Relaxed structures: TaNbC2

In TaNbC2, one Nb atom in 8 was replaced by Ti, Mo or Hf. All runs used one cell of 32 atoms, in which the atoms and the lattice relaxed.

TaNbC2 (P4/nmm), relaxed in GAM (VASP):
{"group": "P4/nmm", "origin": 2, "cell": {"a": 3.139, "c": 8.873}, "sites": [["C", "2c", 0.25, 0.25, 0.3764], ["C", "2c", 0.25, 0.25, 0.8735], ["Nb", "2c", 0.25, 0.25, 0.1237], ["Ta", "2c", 0.25, 0.25, 0.6262]]}

TaNbC2 (P4/nmm), relaxed in HSE06 (our DFT code):
{"group": "P4/nmm", "origin": 2, "cell": {"a": 3.148, "c": 8.899}, "sites": [["C", "2c", 0.25, 0.25, 0.3762], ["C", "2c", 0.25, 0.25, 0.8739], ["Nb", "2c", 0.25, 0.25, 0.123], ["Ta", "2c", 0.25, 0.25, 0.6269]]}

Ti substituting for Nb in TaNbC2 (P4/nmm), 1 in 8, relaxed in r2SCAN (our DFT code):
{"group": "I4mm", "cell": {"a": 6.316, "c": 17.834}, "sites": [["C", "2a", 0, 0, 0.1878], ["C", "2a", 0, 0, 0.4384], ["C", "2a", 0, 0, 0.6869], ["C", "2a", 0, 0, 0.9372], ["C", "4b", 0, 0.5, 0.1883], ["C", "4b", 0, 0.5, 0.4366], ["C", "8c", 0.2469, 0.2469, 0.5633], ["C", "8c", 0.2499, 0.2499, 0.8116], ["Nb", "2a", 0, 0, 0.0614], ["Nb", "4b", 0, 0.5, 0.0615], ["Nb", "8c", 0.2483, 0.2483, 0.4391], ["Ta", "2a", 0, 0, 0.3128], ["Ta", "2a", 0, 0, 0.8142], ["Ta", "4b", 0, 0.5, 0.3135], ["Ta", "8c", 0.2493, 0.2493, 0.6858], ["Ti", "2a", 0, 0, 0.5618]]}

Ti substituting for Nb in TaNbC2 (P4/nmm), 1 in 8, relaxed in PBEsol (our DFT code):
{"group": "I4mm", "cell": {"a": 6.278, "c": 17.726}, "sites": [["C", "2a", 0, 0, 0.1877], ["C", "2a", 0, 0, 0.4386], ["C", "2a", 0, 0, 0.6867], ["C", "2a", 0, 0, 0.9373], ["C", "4b", 0, 0.5, 0.1881], ["C", "4b", 0, 0.5, 0.4369], ["C", "8c", 0.2469, 0.2469, 0.5631], ["C", "8c", 0.2499, 0.2499, 0.8118], ["Nb", "2a", 0, 0, 0.0616], ["Nb", "4b", 0, 0.5, 0.0617], ["Nb", "8c", 0.2486, 0.2486, 0.4389], ["Ta", "2a", 0, 0, 0.3129], ["Ta", "2a", 0, 0, 0.8138], ["Ta", "4b", 0, 0.5, 0.3134], ["Ta", "8c", 0.2493, 0.2493, 0.6861], ["Ti", "2a", 0, 0, 0.5618]]}

Ti substituting for Nb in TaNbC2 (P4/nmm), 1 in 8, relaxed in GAM (VASP):
{"group": "I4mm", "cell": {"a": 6.27, "c": 17.702}, "sites": [["C", "2a", 0, 0, 0.1879], ["C", "2a", 0, 0, 0.4392], ["C", "2a", 0, 0, 0.6862], ["C", "2a", 0, 0, 0.937], ["C", "4b", 0, 0.5, 0.1882], ["C", "4b", 0, 0.5, 0.4368], ["C", "8c", 0.2457, 0.2457, 0.5632], ["C", "8c", 0.2499, 0.2499, 0.8117], ["Nb", "2a", 0, 0, 0.0616], ["Nb", "4b", 0, 0.5, 0.0619], ["Nb", "8c", 0.2497, 0.2497, 0.4385], ["Ta", "2a", 0, 0, 0.3132], ["Ta", "2a", 0, 0, 0.8133], ["Ta", "4b", 0, 0.5, 0.3132], ["Ta", "8c", 0.2498, 0.2498, 0.1864], ["Ti", "2a", 0, 0, 0.562]]}

Ti substituting for Nb in TaNbC2 (P4/nmm), 1 in 8, relaxed in HSE06 (our DFT code):
{"group": "I4mm", "cell": {"a": 6.287, "c": 17.752}, "sites": [["C", "2a", 0, 0, 0.1874], ["C", "2a", 0, 0, 0.4389], ["C", "2a", 0, 0, 0.6865], ["C", "2a", 0, 0, 0.9375], ["C", "4b", 0, 0.5, 0.1881], ["C", "4b", 0, 0.5, 0.4369], ["C", "8c", 0.2467, 0.2467, 0.5631], ["C", "8c", 0.2499, 0.2499, 0.8118], ["Nb", "2a", 0, 0, 0.0612], ["Nb", "4b", 0, 0.5, 0.0614], ["Nb", "8c", 0.2487, 0.2487, 0.4391], ["Ta", "2a", 0, 0, 0.3131], ["Ta", "2a", 0, 0, 0.8141], ["Ta", "4b", 0, 0.5, 0.3136], ["Ta", "8c", 0.2497, 0.2497, 0.6858], ["Ti", "2a", 0, 0, 0.5617]]}

Mo substituting for Nb in TaNbC2 (P4/nmm), 1 in 8, relaxed in r2SCAN (our DFT code):
{"group": "I4mm", "cell": {"a": 6.31, "c": 17.877}, "sites": [["C", "2a", 0, 0, 0.1887], ["C", "2a", 0, 0, 0.437], ["C", "2a", 0, 0, 0.6879], ["C", "2a", 0, 0, 0.9364], ["C", "4b", 0, 0.5, 0.1882], ["C", "4b", 0, 0.5, 0.4369], ["C", "8c", 0.2496, 0.2496, 0.5632], ["C", "8c", 0.2499, 0.2499, 0.3117], ["Mo", "2a", 0, 0, 0.5612], ["Nb", "2a", 0, 0, 0.0617], ["Nb", "4b", 0, 0.5, 0.0617], ["Nb", "8c", 0.249, 0.249, 0.4388], ["Ta", "2a", 0, 0, 0.3127], ["Ta", "2a", 0, 0, 0.8138], ["Ta", "4b", 0, 0.5, 0.3133], ["Ta", "8c", 0.2484, 0.2484, 0.6863]]}

Mo substituting for Nb in TaNbC2 (P4/nmm), 1 in 8, relaxed in PBEsol (our DFT code):
{"group": "I4mm", "cell": {"a": 6.274, "c": 17.761}, "sites": [["C", "2a", 0, 0, 0.1885], ["C", "2a", 0, 0, 0.4376], ["C", "2a", 0, 0, 0.6874], ["C", "2a", 0, 0, 0.9366], ["C", "4b", 0, 0.5, 0.188], ["C", "4b", 0, 0.5, 0.4371], ["C", "8c", 0.2491, 0.2491, 0.563], ["C", "8c", 0.2499, 0.2499, 0.3119], ["Mo", "2a", 0, 0, 0.5615], ["Nb", "2a", 0, 0, 0.0618], ["Nb", "4b", 0, 0.5, 0.0619], ["Nb", "8c", 0.2495, 0.2495, 0.4385], ["Ta", "2a", 0, 0, 0.3129], ["Ta", "2a", 0, 0, 0.8134], ["Ta", "4b", 0, 0.5, 0.3131], ["Ta", "8c", 0.2489, 0.2489, 0.6866]]}

Mo substituting for Nb in TaNbC2 (P4/nmm), 1 in 8, relaxed in GAM (VASP):
{"group": "I4mm", "cell": {"a": 6.264, "c": 17.739}, "sites": [["C", "2a", 0, 0, 0.1885], ["C", "2a", 0, 0, 0.4374], ["C", "2a", 0, 0, 0.6876], ["C", "2a", 0, 0, 0.9365], ["C", "4b", 0, 0.5, 0.1881], ["C", "4b", 0, 0.5, 0.437], ["C", "8c", 0.2493, 0.2493, 0.5631], ["C", "8c", 0.2499, 0.2499, 0.3119], ["Mo", "2a", 0, 0, 0.5617], ["Nb", "2a", 0, 0, 0.062], ["Nb", "4b", 0, 0.5, 0.0619], ["Nb", "8c", 0.2493, 0.2493, 0.4384], ["Ta", "2a", 0, 0, 0.3126], ["Ta", "2a", 0, 0, 0.8133], ["Ta", "4b", 0, 0.5, 0.313], ["Ta", "8c", 0.2488, 0.2488, 0.6867]]}

Mo substituting for Nb in TaNbC2 (P4/nmm), 1 in 8, relaxed in HSE06 (our DFT code):
{"group": "I4mm", "cell": {"a": 6.279, "c": 17.8}, "sites": [["C", "2a", 0, 0, 0.1885], ["C", "2a", 0, 0, 0.4371], ["C", "2a", 0, 0, 0.6878], ["C", "2a", 0, 0, 0.9366], ["C", "4b", 0, 0.5, 0.1879], ["C", "4b", 0, 0.5, 0.4372], ["C", "8c", 0.2499, 0.2499, 0.312], ["C", "8c", 0.2499, 0.2499, 0.563], ["Mo", "2a", 0, 0, 0.5611], ["Nb", "2a", 0, 0, 0.0616], ["Nb", "4b", 0, 0.5, 0.0616], ["Nb", "8c", 0.2488, 0.2488, 0.439], ["Ta", "2a", 0, 0, 0.3129], ["Ta", "2a", 0, 0, 0.8138], ["Ta", "4b", 0, 0.5, 0.3134], ["Ta", "8c", 0.2483, 0.2483, 0.6862]]}

Hf substituting for Nb in TaNbC2 (P4/nmm), 1 in 8, relaxed in r2SCAN (our DFT code):
{"group": "I4mm", "cell": {"a": 6.34, "c": 17.905}, "sites": [["C", "2a", 0, 0, 0.1876], ["C", "2a", 0, 0, 0.4356], ["C", "2a", 0, 0, 0.6894], ["C", "2a", 0, 0, 0.9374], ["C", "4b", 0, 0.5, 0.1886], ["C", "4b", 0, 0.5, 0.4364], ["C", "8c", 0.2488, 0.2488, 0.0635], ["C", "8c", 0.2499, 0.2499, 0.8116], ["Hf", "2a", 0, 0, 0.5619], ["Nb", "2a", 0, 0, 0.0616], ["Nb", "4b", 0, 0.5, 0.0614], ["Nb", "8c", 0.2473, 0.2473, 0.938], ["Ta", "2a", 0, 0, 0.3133], ["Ta", "2a", 0, 0, 0.8135], ["Ta", "4b", 0, 0.5, 0.3136], ["Ta", "8c", 0.2477, 0.2477, 0.1869]]}

Hf substituting for Nb in TaNbC2 (P4/nmm), 1 in 8, relaxed in PBEsol (our DFT code):
{"group": "I4mm", "cell": {"a": 6.301, "c": 17.797}, "sites": [["C", "2a", 0, 0, 0.1874], ["C", "2a", 0, 0, 0.4357], ["C", "2a", 0, 0, 0.6893], ["C", "2a", 0, 0, 0.9376], ["C", "4b", 0, 0.5, 0.1884], ["C", "4b", 0, 0.5, 0.4366], ["C", "8c", 0.2485, 0.2485, 0.0632], ["C", "8c", 0.2499, 0.2499, 0.8118], ["Hf", "2a", 0, 0, 0.562], ["Nb", "2a", 0, 0, 0.0616], ["Nb", "4b", 0, 0.5, 0.0616], ["Nb", "8c", 0.2481, 0.2481, 0.9379], ["Ta", "2a", 0, 0, 0.3129], ["Ta", "2a", 0, 0, 0.8136], ["Ta", "4b", 0, 0.5, 0.3134], ["Ta", "8c", 0.2483, 0.2483, 0.187]]}

Hf substituting for Nb in TaNbC2 (P4/nmm), 1 in 8, relaxed in GAM (VASP):
{"group": "I4mm", "cell": {"a": 6.294, "c": 17.777}, "sites": [["C", "2a", 0, 0, 0.1874], ["C", "2a", 0, 0, 0.4355], ["C", "2a", 0, 0, 0.6894], ["C", "2a", 0, 0, 0.9376], ["C", "4b", 0, 0.5, 0.1885], ["C", "4b", 0, 0.5, 0.4365], ["C", "8c", 0.2487, 0.2487, 0.0634], ["C", "8c", 0.2499, 0.2499, 0.8117], ["Hf", "2a", 0, 0, 0.562], ["Nb", "2a", 0, 0, 0.0617], ["Nb", "4b", 0, 0.5, 0.0618], ["Nb", "8c", 0.2472, 0.2472, 0.9377], ["Ta", "2a", 0, 0, 0.3131], ["Ta", "2a", 0, 0, 0.8134], ["Ta", "4b", 0, 0.5, 0.3132], ["Ta", "8c", 0.2477, 0.2477, 0.1872]]}

Hf substituting for Nb in TaNbC2 (P4/nmm), 1 in 8, relaxed in HSE06 (our DFT code):
{"group": "I4mm", "cell": {"a": 6.313, "c": 17.827}, "sites": [["C", "2a", 0, 0, 0.1873], ["C", "2a", 0, 0, 0.4355], ["C", "2a", 0, 0, 0.6894], ["C", "2a", 0, 0, 0.9377], ["C", "4b", 0, 0.5, 0.1884], ["C", "4b", 0, 0.5, 0.4366], ["C", "8c", 0.2483, 0.2483, 0.0632], ["C", "8c", 0.25, 0.25, 0.8118], ["Hf", "2a", 0, 0, 0.5618], ["Nb", "2a", 0, 0, 0.0614], ["Nb", "4b", 0, 0.5, 0.0613], ["Nb", "8c", 0.247, 0.247, 0.9381], ["Ta", "2a", 0, 0, 0.3132], ["Ta", "2a", 0, 0, 0.8137], ["Ta", "4b", 0, 0.5, 0.3137], ["Ta", "8c", 0.2478, 0.2478, 0.1868]]}
